Relaxed structures: Nb3Ru

In Nb3Ru, every Nb atom was replaced by V, Zr or W. Each began in the structure of Nb3Ru, and the atoms and the lattice relaxed within its symmetry.

Nb3Ru (Immm), relaxed in optB86b-vdW (VASP):
{"group": "Immm", "cell": {"a": 3.212, "b": 4.536, "c": 9.123}, "sites": [["Nb", "2a", 0, 0, 0], ["Nb", "4j", 0, 0.5, 0.2471], ["Ru", "2c", 0, 0, 0.5]]}

Nb3Ru (Immm), relaxed in MS-PBEl (VASP):
{"group": "Immm", "cell": {"a": 3.213, "b": 4.537, "c": 9.141}, "sites": [["Nb", "2a", 0, 0, 0], ["Nb", "4j", 0, 0.5, 0.2467], ["Ru", "2c", 0, 0, 0.5]]}

Nb3Ru (Immm), relaxed in optB88-vdW (CP2K):
{"group": "Immm", "cell": {"a": 3.243, "b": 4.581, "c": 9.202}, "sites": [["Nb", "2a", 0, 0, 0], ["Nb", "4j", 0, 0.5, 0.2473], ["Ru", "2c", 0, 0, 0.5]]}

V3Ru (Immm), relaxed in MS-PBEl (VASP):
{"group": "Immm", "cell": {"a": 2.972, "b": 4.206, "c": 8.467}, "sites": [["Ru", "2c", 0, 0, 0.5], ["V", "2a", 0, 0, 0], ["V", "4j", 0, 0.5, 0.2496]]}

V3Ru (Immm), relaxed in optB88-vdW (CP2K):
{"group": "Immm", "cell": {"a": 2.984, "b": 4.215, "c": 8.514}, "sites": [["Ru", "2c", 0, 0, 0.5], ["V", "2a", 0, 0, 0], ["V", "4j", 0, 0.5, 0.2506]]}

Zr3Ru (Immm), relaxed in PBEsol (our DFT code):
{"group": "Immm", "cell": {"a": 3.292, "b": 4.856, "c": 9.67}, "sites": [["Ru", "2c", 0, 0, 0.5], ["Zr", "2a", 0, 0, 0], ["Zr", "4j", 0, 0.5, 0.2251]]}

Zr3Ru (Immm), relaxed in optB86b-vdW (VASP):
{"group": "Immm", "cell": {"a": 3.313, "b": 4.879, "c": 9.732}, "sites": [["Ru", "2c", 0, 0, 0.5], ["Zr", "2a", 0, 0, 0], ["Zr", "4j", 0, 0.5, 0.2249]]}

Zr3Ru (Immm), relaxed in MS-PBEl (VASP):
{"group": "Immm", "cell": {"a": 3.323, "b": 4.904, "c": 9.827}, "sites": [["Ru", "2c", 0, 0, 0.5], ["Zr", "2a", 0, 0, 0], ["Zr", "4j", 0, 0.5, 0.2229]]}

Zr3Ru (Immm), relaxed in r2SCAN+SOC (our DFT code):
{"group": "Immm", "cell": {"a": 3.337, "b": 4.906, "c": 9.828}, "sites": [["Ru", "2c", 0, 0, 0.5], ["Zr", "2a", 0, 0, 0], ["Zr", "4j", 0, 0.5, 0.2215]]}

Zr3Ru (Immm), relaxed in HSE06 (our DFT code):
{"group": "Immm", "cell": {"a": 3.317, "b": 4.892, "c": 9.89}, "sites": [["Ru", "2c", 0, 0, 0.5], ["Zr", "2a", 0, 0, 0], ["Zr", "4j", 0, 0.5, 0.2188]]}

Zr3Ru (Immm), relaxed in optB88-vdW (CP2K):
{"group": "Immm", "cell": {"a": 3.345, "b": 4.93, "c": 9.8}, "sites": [["Ru", "2c", 0, 0, 0.5], ["Zr", "2a", 0, 0, 0], ["Zr", "4j", 0, 0.5, 0.2248]]}

W3Ru (Immm), unstable to distortion according to a learned potential, relaxed in MS-PBEl (VASP):
{"group": "Immm", "cell": {"a": 3.124, "b": 4.452, "c": 8.818}, "sites": [["Ru", "2c", 0, 0, 0.5], ["W", "2a", 0, 0, 0], ["W", "4j", 0, 0.5, 0.258]]}

W3Ru (Immm), unstable to distortion according to a learned potential, relaxed in r2SCAN+SOC (our DFT code):
{"group": "Immm", "cell": {"a": 3.127, "b": 4.466, "c": 8.841}, "sites": [["Ru", "2c", 0, 0, 0.5], ["W", "2a", 0, 0, 0], ["W", "4j", 0, 0.5, 0.2575]]}

W3Ru (Immm), unstable to distortion according to a learned potential, relaxed in HSE06 (our DFT code):
{"group": "Immm", "cell": {"a": 3.115, "b": 4.451, "c": 8.83}, "sites": [["Ru", "2c", 0, 0, 0.5], ["W", "2a", 0, 0, 0], ["W", "4j", 0, 0.5, 0.2582]]}

W3Ru (Immm), unstable to distortion according to a learned potential, relaxed in optB88-vdW (CP2K):
{"group": "Immm", "cell": {"a": 3.146, "b": 4.492, "c": 8.879}, "sites": [["Ru", "2c", 0, 0, 0.5], ["W", "2a", 0, 0, 0], ["W", "4j", 0, 0.5, 0.2581]]}

V3Ru (Immm), held on the lattice of Nb3Ru, relaxed in r2SCAN (our DFT code):
{"group": "Immm", "cell": {"a": 3.221, "b": 4.54, "c": 9.177}, "sites": [["Ru", "2c", 0, 0, 0.5], ["V", "2a", 0, 0, 0], ["V", "4j", 0, 0.5, 0.2458]]}

V3Ru (Immm), held on the lattice of Nb3Ru, relaxed in PBEsol (our DFT code):
{"group": "Immm", "cell": {"a": 3.196, "b": 4.516, "c": 9.079}, "sites": [["Ru", "2c", 0, 0, 0.5], ["V", "2a", 0, 0, 0], ["V", "4j", 0, 0.5, 0.2466]]}

V3Ru (Immm), held on the lattice of Nb3Ru, relaxed in MS-PBEl (VASP):
{"group": "Immm", "cell": {"a": 3.213, "b": 4.537, "c": 9.142}, "sites": [["Ru", "2c", 0, 0, 0.5], ["V", "2a", 0, 0, 0], ["V", "4j", 0, 0.5, 0.2459]]}

V3Ru (Immm), held on the lattice of Nb3Ru, relaxed in r2SCAN+SOC (our DFT code):
{"group": "Immm", "cell": {"a": 3.221, "b": 4.541, "c": 9.178}, "sites": [["Ru", "2c", 0, 0, 0.5], ["V", "2a", 0, 0, 0], ["V", "4j", 0, 0.5, 0.2458]]}

V3Ru (Immm), held on the lattice of Nb3Ru, relaxed in HSE06 (our DFT code):
{"group": "Immm", "cell": {"a": 3.205, "b": 4.507, "c": 9.179}, "sites": [["Ru", "2c", 0, 0, 0.5], ["V", "2a", 0, 0, 0], ["V", "4j", 0, 0.5, 0.2456]]}

V3Ru (Immm), held on the lattice of Nb3Ru, relaxed in optB88-vdW (CP2K):
{"group": "Immm", "cell": {"a": 3.243, "b": 4.581, "c": 9.204}, "sites": [["Ru", "2c", 0, 0, 0.5], ["V", "2a", 0, 0, 0], ["V", "4j", 0, 0.5, 0.247]]}
